Relaxed structures: CoNi2Si6

Films of CoNi2Si6 with (001) faces were cut to different thicknesses. Each has the bulk's composition, and bare surfaces. Indices refer to the conventional cell of the ordered crystal (Immm). On the cubic axes of the simpler crystal in which Co and Ni aren't told apart, (001) is of the type {110}. The in-plane lattice was held at the bulk's, and all atoms relaxed.

The (001) surface of CoNi2Si6 (Immm), 5.7 Å film, relaxed in PBEsol (GPAW):
9
Lattice="5.3602 0 0 0 3.787 0 0 0 16.7986" pbc="T T F"
Ni 0 0 6.525
Si 1.401 1.893 6.488
Si 3.959 1.893 6.488
Si 1.363 0 8.399
Si 3.997 0 8.399
Co 2.68 1.893 8.399
Ni 0 0 10.274
Si 1.401 1.893 10.311
Si 3.959 1.893 10.311

The (001) surface of CoNi2Si6 (Immm), 11.4 Å film, relaxed in PBEsol (GPAW):
18
Lattice="5.3602 0 0 0 3.787 0 0 0 22.4751" pbc="T T F"
Ni 0 0 6.482
Si 1.44 1.893 6.491
Si 3.921 1.893 6.491
Si 1.358 0 8.34
Si 4.002 0 8.34
Co 2.68 1.893 8.488
Ni 0 0 10.247
Si 1.34 1.893 10.304
Si 4.02 1.893 10.304
Si 1.34 0 12.171
Si 4.02 0 12.171
Ni 2.68 1.893 12.228
Co 0 0 13.988
Si 1.322 1.893 14.135
Si 4.038 1.893 14.135
Si 1.241 0 15.984
Si 4.12 0 15.984
Ni 2.68 1.893 15.993

The (001) surface of CoNi2Si6 (Immm), 17.0 Å film, relaxed in PBEsol (GPAW):
27
Lattice="5.3602 0 0 0 3.787 0 0 0 28.1516" pbc="T T F"
Ni 0 0 6.499
Si 1.438 1.893 6.497
Si 3.922 1.893 6.497
Si 1.355 0 8.355
Si 4.005 0 8.355
Co 2.68 1.893 8.491
Ni 0 0 10.291
Si 1.341 1.893 10.298
Si 4.019 1.893 10.298
Si 1.341 0 12.197
Si 4.019 0 12.197
Ni 2.68 1.893 12.209
Co 0 0 14.076
Si 1.311 1.893 14.076
Si 4.049 1.893 14.076
Ni 2.68 1.893 15.943
Si 1.341 0 15.955
Si 4.019 0 15.955
Ni 0 0 17.86
Si 1.341 1.893 17.853
Si 4.019 1.893 17.853
Co 2.68 1.893 19.661
Si 1.355 0 19.797
Si 4.005 0 19.797
Ni 0 0 21.653
Si 1.438 1.893 21.654
Si 3.922 1.893 21.654

The (001) surface of CoNi2Si6 (Immm), 22.7 Å film, relaxed in PBEsol (GPAW):
36
Lattice="5.3602 0 0 0 3.787 0 0 0 33.8281" pbc="T T F"
Ni 0 0 6.486
Si 1.44 1.893 6.486
Si 3.92 1.893 6.486
Si 1.353 0 8.345
Si 4.007 0 8.345
Co 2.68 1.893 8.483
Ni 0 0 10.277
Si 1.343 1.893 10.294
Si 4.017 1.893 10.294
Si 1.335 0 12.187
Si 4.025 0 12.187
Ni 2.68 1.893 12.213
Co 0 0 14.066
Si 1.321 1.893 14.082
Si 4.039 1.893 14.082
Si 1.336 0 15.943
Si 4.024 0 15.943
Ni 2.68 1.893 15.989
Ni 0 0 17.839
Si 1.344 1.893 17.885
Si 4.016 1.893 17.885
Si 1.359 0 19.746
Si 4.001 0 19.746
Co 2.68 1.893 19.762
Ni 0 0 21.615
Si 1.345 1.893 21.641
Si 4.015 1.893 21.641
Si 1.337 0 23.534
Si 4.023 0 23.534
Ni 2.68 1.893 23.551
Co 0 0 25.345
Si 1.327 1.893 25.484
Si 4.033 1.893 25.484
Si 1.24 0 27.342
Si 4.12 0 27.342
Ni 2.68 1.893 27.343
